Relaxed structures: Ga3Al2BAs6

Biaxial strain was applied to Ga3Al2BAs6 in the (0001) plane. Positive strain is tensile. Indices refer to the conventional cell of the ordered crystal (P3m1). The atoms and the rest of the lattice relaxed, so that the only stress is the imposed one.

Ga3Al2BAs6 (P3m1), relaxed in PBEsol (our DFT code):
{"group": "P3m1", "cell": {"a": 3.91, "c": 19.229}, "sites": [["Al", "1b", "1/3", "2/3", 0.1713], ["Al", "1c", "2/3", "1/3", 0.344], ["As", "1a", 0, 0, 0.1262], ["As", "1a", 0, 0, 0.6117], ["As", "1b", "1/3", "2/3", 0.2987], ["As", "1b", "1/3", "2/3", 0.783], ["As", "1c", "2/3", "1/3", 0.4723], ["As", "1c", "2/3", "1/3", 0.9546], ["B", "1a", 0, 0, 0.5047], ["Ga", "1a", 0, 0, 0.9993], ["Ga", "1b", "1/3", "2/3", 0.6564], ["Ga", "1c", "2/3", "1/3", 0.8278]]}

Ga3Al2BAs6 (P3m1), relaxed in LDA (GPAW):
{"group": "P3m1", "cell": {"a": 3.888, "c": 19.125}, "sites": [["Al", "1b", "1/3", "2/3", 0.1716], ["Al", "1c", "2/3", "1/3", 0.344], ["As", "1a", 0, 0, 0.1269], ["As", "1a", 0, 0, 0.6111], ["As", "1b", "1/3", "2/3", 0.2989], ["As", "1b", "1/3", "2/3", 0.7829], ["As", "1c", "2/3", "1/3", 0.472], ["As", "1c", "2/3", "1/3", 0.9548], ["B", "1a", 0, 0, 0.5042], ["Ga", "1a", 0, 0, 0.9997], ["Ga", "1b", "1/3", "2/3", 0.6561], ["Ga", "1c", "2/3", "1/3", 0.8278]]}

Ga3Al2BAs6 (P3m1), relaxed in MS2 (GPAW):
{"group": "P3m1", "cell": {"a": 3.923, "c": 19.3}, "sites": [["Al", "1b", "1/3", "2/3", 0.1716], ["Al", "1c", "2/3", "1/3", 0.3438], ["As", "1a", 0, 0, 0.1271], ["As", "1a", 0, 0, 0.6111], ["As", "1b", "1/3", "2/3", 0.2989], ["As", "1b", "1/3", "2/3", 0.7828], ["As", "1c", "2/3", "1/3", 0.4716], ["As", "1c", "2/3", "1/3", 0.9548], ["B", "1a", 0, 0, 0.5045], ["Ga", "1a", 0, 0, 0.9999], ["Ga", "1b", "1/3", "2/3", 0.656], ["Ga", "1c", "2/3", "1/3", 0.8278]]}

Ga3Al2BAs6 (P3m1), relaxed in CAM-B3LYP (our DFT code):
{"group": "P3m1", "cell": {"a": 3.915, "c": 19.271}, "sites": [["Al", "1b", "1/3", "2/3", 0.1712], ["Al", "1c", "2/3", "1/3", 0.3431], ["As", "1a", 0, 0, 0.1268], ["As", "1a", 0, 0, 0.6121], ["As", "1b", "1/3", "2/3", 0.2984], ["As", "1b", "1/3", "2/3", 0.7834], ["As", "1c", "2/3", "1/3", 0.471], ["As", "1c", "2/3", "1/3", 0.955], ["B", "1a", 0, 0, 0.5049], ["Ga", "1a", 0, 0, 0.9996], ["Ga", "1b", "1/3", "2/3", 0.6565], ["Ga", "1c", "2/3", "1/3", 0.828]]}

Ga3Al2BAs6 (P3m1), -0.8% biaxial strain in the (0001) plane, relaxed in HSE06 (our DFT code):
{"group": "P3m1", "cell": {"a": 3.889, "c": 19.353}, "sites": [["Al", "1b", "1/3", "2/3", 0.1718], ["Al", "1c", "2/3", "1/3", 0.3441], ["As", "1a", 0, 0, 0.1264], ["As", "1a", 0, 0, 0.6112], ["As", "1b", "1/3", "2/3", 0.2985], ["As", "1b", "1/3", "2/3", 0.7827], ["As", "1c", "2/3", "1/3", 0.4716], ["As", "1c", "2/3", "1/3", 0.9545], ["B", "1a", 0, 0, 0.5046], ["Ga", "1a", 0, 0, 0.9999], ["Ga", "1b", "1/3", "2/3", 0.6564], ["Ga", "1c", "2/3", "1/3", 0.8281]]}

Ga3Al2BAs6 (P3m1), -0.8% biaxial strain in the (0001) plane, relaxed in PBEsol (our DFT code):
{"group": "P3m1", "cell": {"a": 3.878, "c": 19.302}, "sites": [["Al", "1b", "1/3", "2/3", 0.1716], ["Al", "1c", "2/3", "1/3", 0.3445], ["As", "1a", 0, 0, 0.1258], ["As", "1a", 0, 0, 0.6114], ["As", "1b", "1/3", "2/3", 0.2984], ["As", "1b", "1/3", "2/3", 0.7827], ["As", "1c", "2/3", "1/3", 0.4723], ["As", "1c", "2/3", "1/3", 0.9542], ["B", "1a", 0, 0, 0.5048], ["Ga", "1a", 0, 0, 0.9996], ["Ga", "1b", "1/3", "2/3", 0.6567], ["Ga", "1c", "2/3", "1/3", 0.828]]}

Ga3Al2BAs6 (P3m1), -0.8% biaxial strain in the (0001) plane, relaxed in r2SCAN (our DFT code):
{"group": "P3m1", "cell": {"a": 3.888, "c": 19.311}, "sites": [["Al", "1b", "1/3", "2/3", 0.1713], ["Al", "1c", "2/3", "1/3", 0.3438], ["As", "1a", 0, 0, 0.1261], ["As", "1a", 0, 0, 0.6119], ["As", "1b", "1/3", "2/3", 0.2982], ["As", "1b", "1/3", "2/3", 0.7831], ["As", "1c", "2/3", "1/3", 0.4714], ["As", "1c", "2/3", "1/3", 0.9545], ["B", "1a", 0, 0, 0.505], ["Ga", "1a", 0, 0, 0.9996], ["Ga", "1b", "1/3", "2/3", 0.6568], ["Ga", "1c", "2/3", "1/3", 0.8282]]}

Ga3Al2BAs6 (P3m1), -0.8% biaxial strain in the (0001) plane, relaxed in LDA (GPAW):
{"group": "P3m1", "cell": {"a": 3.857, "c": 19.201}, "sites": [["Al", "1b", "1/3", "2/3", 0.1719], ["Al", "1c", "2/3", "1/3", 0.3445], ["As", "1a", 0, 0, 0.1265], ["As", "1a", 0, 0, 0.6108], ["As", "1b", "1/3", "2/3", 0.2986], ["As", "1b", "1/3", "2/3", 0.7825], ["As", "1c", "2/3", "1/3", 0.4719], ["As", "1c", "2/3", "1/3", 0.9544], ["B", "1a", 0, 0, 0.5043], ["Ga", "1a", 0, 0, 0], ["Ga", "1b", "1/3", "2/3", 0.6564], ["Ga", "1c", "2/3", "1/3", 0.8281]]}

Ga3Al2BAs6 (P3m1), -0.8% biaxial strain in the (0001) plane, relaxed in MS2 (GPAW):
{"group": "P3m1", "cell": {"a": 3.891, "c": 19.373}, "sites": [["Al", "1b", "1/3", "2/3", 0.172], ["Al", "1c", "2/3", "1/3", 0.3443], ["As", "1a", 0, 0, 0.1268], ["As", "1a", 0, 0, 0.6108], ["As", "1b", "1/3", "2/3", 0.2986], ["As", "1b", "1/3", "2/3", 0.7825], ["As", "1c", "2/3", "1/3", 0.4716], ["As", "1c", "2/3", "1/3", 0.9545], ["B", "1a", 0, 0, 0.5044], ["Ga", "1a", 0, 0, 0.0002], ["Ga", "1b", "1/3", "2/3", 0.6562], ["Ga", "1c", "2/3", "1/3", 0.8281]]}

Ga3Al2BAs6 (P3m1), -0.8% biaxial strain in the (0001) plane, relaxed in CAM-B3LYP (our DFT code):
{"group": "P3m1", "cell": {"a": 3.884, "c": 19.332}, "sites": [["Al", "1b", "1/3", "2/3", 0.1714], ["Al", "1c", "2/3", "1/3", 0.3435], ["As", "1a", 0, 0, 0.1264], ["As", "1a", 0, 0, 0.6118], ["As", "1b", "1/3", "2/3", 0.2982], ["As", "1b", "1/3", "2/3", 0.7831], ["As", "1c", "2/3", "1/3", 0.471], ["As", "1c", "2/3", "1/3", 0.9547], ["B", "1a", 0, 0, 0.5049], ["Ga", "1a", 0, 0, 0.9999], ["Ga", "1b", "1/3", "2/3", 0.6567], ["Ga", "1c", "2/3", "1/3", 0.8283]]}

Ga3Al2BAs6 (P3m1), +0.8% biaxial strain in the (0001) plane, relaxed in HSE06 (our DFT code):
{"group": "P3m1", "cell": {"a": 3.952, "c": 19.219}, "sites": [["Al", "1b", "1/3", "2/3", 0.1712], ["Al", "1c", "2/3", "1/3", 0.3432], ["As", "1a", 0, 0, 0.1272], ["As", "1a", 0, 0, 0.6118], ["As", "1b", "1/3", "2/3", 0.299], ["As", "1b", "1/3", "2/3", 0.7834], ["As", "1c", "2/3", "1/3", 0.4716], ["As", "1c", "2/3", "1/3", 0.9552], ["B", "1a", 0, 0, 0.5046], ["Ga", "1a", 0, 0, 0.9994], ["Ga", "1b", "1/3", "2/3", 0.6559], ["Ga", "1c", "2/3", "1/3", 0.8276]]}

Ga3Al2BAs6 (P3m1), +0.8% biaxial strain in the (0001) plane, relaxed in PBEsol (our DFT code):
{"group": "P3m1", "cell": {"a": 3.941, "c": 19.156}, "sites": [["Al", "1b", "1/3", "2/3", 0.171], ["Al", "1c", "2/3", "1/3", 0.3436], ["As", "1a", 0, 0, 0.1266], ["As", "1a", 0, 0, 0.612], ["As", "1b", "1/3", "2/3", 0.299], ["As", "1b", "1/3", "2/3", 0.7834], ["As", "1c", "2/3", "1/3", 0.4723], ["As", "1c", "2/3", "1/3", 0.9549], ["B", "1a", 0, 0, 0.5046], ["Ga", "1a", 0, 0, 0.9991], ["Ga", "1b", "1/3", "2/3", 0.6561], ["Ga", "1c", "2/3", "1/3", 0.8275]]}

Ga3Al2BAs6 (P3m1), +0.8% biaxial strain in the (0001) plane, relaxed in r2SCAN (our DFT code):
{"group": "P3m1", "cell": {"a": 3.951, "c": 19.18}, "sites": [["Al", "1b", "1/3", "2/3", 0.1708], ["Al", "1c", "2/3", "1/3", 0.3429], ["As", "1a", 0, 0, 0.1268], ["As", "1a", 0, 0, 0.6124], ["As", "1b", "1/3", "2/3", 0.2987], ["As", "1b", "1/3", "2/3", 0.7837], ["As", "1c", "2/3", "1/3", 0.4714], ["As", "1c", "2/3", "1/3", 0.9552], ["B", "1a", 0, 0, 0.5049], ["Ga", "1a", 0, 0, 0.9992], ["Ga", "1b", "1/3", "2/3", 0.6563], ["Ga", "1c", "2/3", "1/3", 0.8277]]}

Ga3Al2BAs6 (P3m1), +0.8% biaxial strain in the (0001) plane, relaxed in LDA (GPAW):
{"group": "P3m1", "cell": {"a": 3.92, "c": 19.049}, "sites": [["Al", "1b", "1/3", "2/3", 0.1713], ["Al", "1c", "2/3", "1/3", 0.3435], ["As", "1a", 0, 0, 0.1272], ["As", "1a", 0, 0, 0.6115], ["As", "1b", "1/3", "2/3", 0.2992], ["As", "1b", "1/3", "2/3", 0.7832], ["As", "1c", "2/3", "1/3", 0.472], ["As", "1c", "2/3", "1/3", 0.9551], ["B", "1a", 0, 0, 0.5042], ["Ga", "1a", 0, 0, 0.9995], ["Ga", "1b", "1/3", "2/3", 0.6558], ["Ga", "1c", "2/3", "1/3", 0.8275]]}

Ga3Al2BAs6 (P3m1), +0.8% biaxial strain in the (0001) plane, relaxed in MS2 (GPAW):
{"group": "P3m1", "cell": {"a": 3.954, "c": 19.228}, "sites": [["Al", "1b", "1/3", "2/3", 0.1713], ["Al", "1c", "2/3", "1/3", 0.3434], ["As", "1a", 0, 0, 0.1274], ["As", "1a", 0, 0, 0.6115], ["As", "1b", "1/3", "2/3", 0.2991], ["As", "1b", "1/3", "2/3", 0.7832], ["As", "1c", "2/3", "1/3", 0.4716], ["As", "1c", "2/3", "1/3", 0.9552], ["B", "1a", 0, 0, 0.5045], ["Ga", "1a", 0, 0, 0.9996], ["Ga", "1b", "1/3", "2/3", 0.6557], ["Ga", "1c", "2/3", "1/3", 0.8276]]}

Ga3Al2BAs6 (P3m1), +0.8% biaxial strain in the (0001) plane, relaxed in CAM-B3LYP (our DFT code):
{"group": "P3m1", "cell": {"a": 3.946, "c": 19.212}, "sites": [["Al", "1b", "1/3", "2/3", 0.1709], ["Al", "1c", "2/3", "1/3", 0.3426], ["As", "1a", 0, 0, 0.1271], ["As", "1a", 0, 0, 0.6124], ["As", "1b", "1/3", "2/3", 0.2986], ["As", "1b", "1/3", "2/3", 0.7837], ["As", "1c", "2/3", "1/3", 0.4709], ["As", "1c", "2/3", "1/3", 0.9553], ["B", "1a", 0, 0, 0.5049], ["Ga", "1a", 0, 0, 0.9994], ["Ga", "1b", "1/3", "2/3", 0.6563], ["Ga", "1c", "2/3", "1/3", 0.8278]]}

Ga3Al2BAs6 (P3m1), +1.6% biaxial strain in the (0001) plane, relaxed in HSE06 (our DFT code):
{"group": "P3m1", "cell": {"a": 3.984, "c": 19.155}, "sites": [["Al", "1b", "1/3", "2/3", 0.1709], ["Al", "1c", "2/3", "1/3", 0.3427], ["As", "1a", 0, 0, 0.1275], ["As", "1a", 0, 0, 0.6121], ["As", "1b", "1/3", "2/3", 0.2992], ["As", "1b", "1/3", "2/3", 0.7837], ["As", "1c", "2/3", "1/3", 0.4715], ["As", "1c", "2/3", "1/3", 0.9555], ["B", "1a", 0, 0, 0.5045], ["Ga", "1a", 0, 0, 0.9992], ["Ga", "1b", "1/3", "2/3", 0.6557], ["Ga", "1c", "2/3", "1/3", 0.8274]]}

Ga3Al2BAs6 (P3m1), +1.6% biaxial strain in the (0001) plane, relaxed in PBEsol (our DFT code):
{"group": "P3m1", "cell": {"a": 3.972, "c": 19.084}, "sites": [["Al", "1b", "1/3", "2/3", 0.1707], ["Al", "1c", "2/3", "1/3", 0.3432], ["As", "1a", 0, 0, 0.127], ["As", "1a", 0, 0, 0.6122], ["As", "1b", "1/3", "2/3", 0.2993], ["As", "1b", "1/3", "2/3", 0.7837], ["As", "1c", "2/3", "1/3", 0.4724], ["As", "1c", "2/3", "1/3", 0.9553], ["B", "1a", 0, 0, 0.5044], ["Ga", "1a", 0, 0, 0.9988], ["Ga", "1b", "1/3", "2/3", 0.6557], ["Ga", "1c", "2/3", "1/3", 0.8272]]}

Ga3Al2BAs6 (P3m1), +1.6% biaxial strain in the (0001) plane, relaxed in r2SCAN (our DFT code):
{"group": "P3m1", "cell": {"a": 3.982, "c": 19.117}, "sites": [["Al", "1b", "1/3", "2/3", 0.1705], ["Al", "1c", "2/3", "1/3", 0.3425], ["As", "1a", 0, 0, 0.1272], ["As", "1a", 0, 0, 0.6127], ["As", "1b", "1/3", "2/3", 0.2989], ["As", "1b", "1/3", "2/3", 0.784], ["As", "1c", "2/3", "1/3", 0.4714], ["As", "1c", "2/3", "1/3", 0.9555], ["B", "1a", 0, 0, 0.5049], ["Ga", "1a", 0, 0, 0.999], ["Ga", "1b", "1/3", "2/3", 0.6561], ["Ga", "1c", "2/3", "1/3", 0.8275]]}

Ga3Al2BAs6 (P3m1), +1.6% biaxial strain in the (0001) plane, relaxed in LDA (GPAW):
{"group": "P3m1", "cell": {"a": 3.951, "c": 18.974}, "sites": [["Al", "1b", "1/3", "2/3", 0.171], ["Al", "1c", "2/3", "1/3", 0.3431], ["As", "1a", 0, 0, 0.1276], ["As", "1a", 0, 0, 0.6118], ["As", "1b", "1/3", "2/3", 0.2994], ["As", "1b", "1/3", "2/3", 0.7836], ["As", "1c", "2/3", "1/3", 0.4721], ["As", "1c", "2/3", "1/3", 0.9555], ["B", "1a", 0, 0, 0.5041], ["Ga", "1a", 0, 0, 0.9992], ["Ga", "1b", "1/3", "2/3", 0.6555], ["Ga", "1c", "2/3", "1/3", 0.8273]]}

Ga3Al2BAs6 (P3m1), +1.6% biaxial strain in the (0001) plane, relaxed in MS2 (GPAW):
{"group": "P3m1", "cell": {"a": 3.986, "c": 19.158}, "sites": [["Al", "1b", "1/3", "2/3", 0.171], ["Al", "1c", "2/3", "1/3", 0.3429], ["As", "1a", 0, 0, 0.1278], ["As", "1a", 0, 0, 0.6118], ["As", "1b", "1/3", "2/3", 0.2993], ["As", "1b", "1/3", "2/3", 0.7835], ["As", "1c", "2/3", "1/3", 0.4716], ["As", "1c", "2/3", "1/3", 0.9555], ["B", "1a", 0, 0, 0.5045], ["Ga", "1a", 0, 0, 0.9993], ["Ga", "1b", "1/3", "2/3", 0.6555], ["Ga", "1c", "2/3", "1/3", 0.8273]]}

Ga3Al2BAs6 (P3m1), +1.6% biaxial strain in the (0001) plane, relaxed in CAM-B3LYP (our DFT code):
{"group": "P3m1", "cell": {"a": 3.978, "c": 19.157}, "sites": [["Al", "1b", "1/3", "2/3", 0.1706], ["Al", "1c", "2/3", "1/3", 0.3422], ["As", "1a", 0, 0, 0.1273], ["As", "1a", 0, 0, 0.6126], ["As", "1b", "1/3", "2/3", 0.2988], ["As", "1b", "1/3", "2/3", 0.784], ["As", "1c", "2/3", "1/3", 0.4708], ["As", "1c", "2/3", "1/3", 0.9556], ["B", "1a", 0, 0, 0.505], ["Ga", "1a", 0, 0, 0.9992], ["Ga", "1b", "1/3", "2/3", 0.6561], ["Ga", "1c", "2/3", "1/3", 0.8277]]}

Ga3Al2BAs6 (P3m1), +1.6% biaxial strain in the (0001) plane, other dimensions held, relaxed in HSE06 (our DFT code):
{"group": "P3m1", "cell": {"a": 3.984, "c": 19.285}, "sites": [["Al", "1b", "1/3", "2/3", 0.1711], ["Al", "1c", "2/3", "1/3", 0.343], ["As", "1a", 0, 0, 0.1273], ["As", "1a", 0, 0, 0.6119], ["As", "1b", "1/3", "2/3", 0.2991], ["As", "1b", "1/3", "2/3", 0.7835], ["As", "1c", "2/3", "1/3", 0.4715], ["As", "1c", "2/3", "1/3", 0.9553], ["B", "1a", 0, 0, 0.5047], ["Ga", "1a", 0, 0, 0.9993], ["Ga", "1b", "1/3", "2/3", 0.6558], ["Ga", "1c", "2/3", "1/3", 0.8275]]}

Ga3Al2BAs6 (P3m1), +1.6% biaxial strain in the (0001) plane, other dimensions held, relaxed in PBEsol (our DFT code):
{"group": "P3m1", "cell": {"a": 3.972, "c": 19.229}, "sites": [["Al", "1b", "1/3", "2/3", 0.1709], ["Al", "1c", "2/3", "1/3", 0.3434], ["As", "1a", 0, 0, 0.1268], ["As", "1a", 0, 0, 0.612], ["As", "1b", "1/3", "2/3", 0.2991], ["As", "1b", "1/3", "2/3", 0.7834], ["As", "1c", "2/3", "1/3", 0.4723], ["As", "1c", "2/3", "1/3", 0.9551], ["B", "1a", 0, 0, 0.5046], ["Ga", "1a", 0, 0, 0.999], ["Ga", "1b", "1/3", "2/3", 0.6559], ["Ga", "1c", "2/3", "1/3", 0.8274]]}

Ga3Al2BAs6 (P3m1), +1.6% biaxial strain in the (0001) plane, other dimensions held, relaxed in r2SCAN (our DFT code):
{"group": "P3m1", "cell": {"a": 3.982, "c": 19.245}, "sites": [["Al", "1b", "1/3", "2/3", 0.1706], ["Al", "1c", "2/3", "1/3", 0.3427], ["As", "1a", 0, 0, 0.127], ["As", "1a", 0, 0, 0.6125], ["As", "1b", "1/3", "2/3", 0.2988], ["As", "1b", "1/3", "2/3", 0.7838], ["As", "1c", "2/3", "1/3", 0.4713], ["As", "1c", "2/3", "1/3", 0.9553], ["B", "1a", 0, 0, 0.5051], ["Ga", "1a", 0, 0, 0.9991], ["Ga", "1b", "1/3", "2/3", 0.6562], ["Ga", "1c", "2/3", "1/3", 0.8276]]}

Ga3Al2BAs6 (P3m1), +1.6% biaxial strain in the (0001) plane, other dimensions held, relaxed in LDA (GPAW):
{"group": "P3m1", "cell": {"a": 3.951, "c": 19.125}, "sites": [["Al", "1b", "1/3", "2/3", 0.1711], ["Al", "1c", "2/3", "1/3", 0.3433], ["As", "1a", 0, 0, 0.1273], ["As", "1a", 0, 0, 0.6116], ["As", "1b", "1/3", "2/3", 0.2992], ["As", "1b", "1/3", "2/3", 0.7833], ["As", "1c", "2/3", "1/3", 0.472], ["As", "1c", "2/3", "1/3", 0.9552], ["B", "1a", 0, 0, 0.5044], ["Ga", "1a", 0, 0, 0.9993], ["Ga", "1b", "1/3", "2/3", 0.6557], ["Ga", "1c", "2/3", "1/3", 0.8274]]}

Ga3Al2BAs6 (P3m1), +1.6% biaxial strain in the (0001) plane, other dimensions held, relaxed in MS2 (GPAW):
{"group": "P3m1", "cell": {"a": 3.986, "c": 19.3}, "sites": [["Al", "1b", "1/3", "2/3", 0.1711], ["Al", "1c", "2/3", "1/3", 0.3431], ["As", "1a", 0, 0, 0.1276], ["As", "1a", 0, 0, 0.6116], ["As", "1b", "1/3", "2/3", 0.2992], ["As", "1b", "1/3", "2/3", 0.7833], ["As", "1c", "2/3", "1/3", 0.4716], ["As", "1c", "2/3", "1/3", 0.9553], ["B", "1a", 0, 0, 0.5047], ["Ga", "1a", 0, 0, 0.9995], ["Ga", "1b", "1/3", "2/3", 0.6556], ["Ga", "1c", "2/3", "1/3", 0.8274]]}

Ga3Al2BAs6 (P3m1), +1.6% biaxial strain in the (0001) plane, other dimensions held, relaxed in CAM-B3LYP (our DFT code):
{"group": "P3m1", "cell": {"a": 3.978, "c": 19.271}, "sites": [["Al", "1b", "1/3", "2/3", 0.1707], ["Al", "1c", "2/3", "1/3", 0.3424], ["As", "1a", 0, 0, 0.1272], ["As", "1a", 0, 0, 0.6125], ["As", "1b", "1/3", "2/3", 0.2987], ["As", "1b", "1/3", "2/3", 0.7838], ["As", "1c", "2/3", "1/3", 0.4708], ["As", "1c", "2/3", "1/3", 0.9554], ["B", "1a", 0, 0, 0.5051], ["Ga", "1a", 0, 0, 0.9993], ["Ga", "1b", "1/3", "2/3", 0.6562], ["Ga", "1c", "2/3", "1/3", 0.8277]]}
